Crystal record: C6H6IP (P21/m)

C6H6IP was derived from C6H6BrN (P21/m) by replacing Br by I, then replacing N by P.

How was it computed?
VASP relaxed the cell in HSE06+D3, with PBE PAW potentials (H, C, P, I_GW), a 520 eV cutoff, Gaussian smearing of 0.02 eV, 25% exact exchange screened at 0.2 1/Å, and energies, forces and stresses corrected to twice the k-points along each axis by r2SCAN's change. A copy was also relaxed with r2SCAN+D3(BJ) (our DFT code).

Computing times, on virtual CPUs of a shared Intel Xeon server
Method | k-points | One run
HSE06+D3 (VASP) | 3×3×3 | not given
r2SCAN+D3(BJ) (our DFT code) | 4×3×3 | 96 s on 1 CPU
SCAN (VASP) | 4×3×3 | not given
r2SCAN-L (VASP) | 4×3×3 | not given
HISS (our DFT code) | 3×3×3 | 1.9 min on 2 CPUs
One run is the wall time to compute the 28-atom cell from scratch, at fixed geometry with those k-points, plus any analysis of its bands, orbitals and charges, which differs between methods. Semilocal runs correct the energies, forces and stresses of HSE06+D3 (VASP) and HISS (our DFT code) for a coarse k-mesh, and a single run's time leaves them out.

An atom moved by 1.1 Å as the cell relaxed, so its bonds may not be those that it was built with. Spin-orbit coupling is left out of the properties listed below, though the crystal holds I. The formation energy's elemental references include diamond-cubic C, the I2 molecule and orthorhombic P. HSE06+D3 (VASP): In tests on layered crystals, this functional mostly had a layer's own lattice within 1%, but put the layers 2 to 3% too far apart. The HSE06+D3 k-mesh is coarse, which can put its gap about 0.05 eV off.

What does the calculation predict?
Property | Method and value
Band gap (eV) | HSE06+D3 gives 3.63, r2SCAN+D3(BJ) gives 2.86
Formation energy (eV/atom) | r2SCAN+D3(BJ) gives −0.003
Volume per atom (Å³) | HSE06+D3 gives 14.08, r2SCAN+D3(BJ) gives 13.38
Harmonic-mean electron mass (m_e) | r2SCAN+D3(BJ) gives 1.301

In HSE06+D3 the gap is indirect.

What is known of its stability?
At 0 K, rVV10 in our DFT code finds almost no stiffness against one strain.

Where are the atoms?
The crystal is monoclinic, P21/m (No. 11), with a = 7.128 Å, b = 7.040 Å, c = 7.877 Å, β = 94.0°. Its sites are H 2e (0.685, 1/4, 0.116), 2e (0.086, 3/4, 0.646), 2e (0.508, 1/4, 0.725), 2e (0.178, 3/4, 0.187), 4f (0.033, 0.625, 0.322); C 2e (0.443, 1/4, 0.261), 2e (0.635, 1/4, 0.242), 2e (0.767, 1/4, 0.380), 2e (0.278, 3/4, 0.450), 2e (0.536, 1/4, 0.591), 2e (0.123, 3/4, 0.312); P 2e (0.339, 1/4, 0.452); I 2e (0.258, 1/4, 0.043).